Relaxed structures: YInGa2O6

In YInGa2O6, a fraction x of the Ga atoms was replaced by Al. Every composition used one cell of 20 atoms with 4 of these sites, and the atoms and the lattice relaxed.

YInAlGaO6 (R3), relaxed in PBEsol (VASP):
{"group": "R3", "cell": {"a": 5.316, "c": 13.692}, "sites": [["Al", "3a", 0, 0, 0.352], ["Ga", "3a", 0, 0, 0.1438], ["In", "3a", 0, 0, 0.8547], ["O", "9b", 0.007, 0.6575, 0.0851], ["O", "9b", 0.0765, 0.3857, 0.9206], ["Y", "3a", 0, 0, 0.6324]]}

YInAl2O6 (R3), relaxed in PBEsol (VASP):
{"group": "R3", "cell": {"a": 5.27, "c": 13.602}, "sites": [["Al", "3a", 0, 0, 0.1491], ["Al", "3a", 0, 0, 0.3543], ["In", "3a", 0, 0, 0.8547], ["O", "9b", 0.0086, 0.6711, 0.0851], ["O", "9b", 0.0773, 0.3918, 0.9175], ["Y", "3a", 0, 0, 0.634]]}
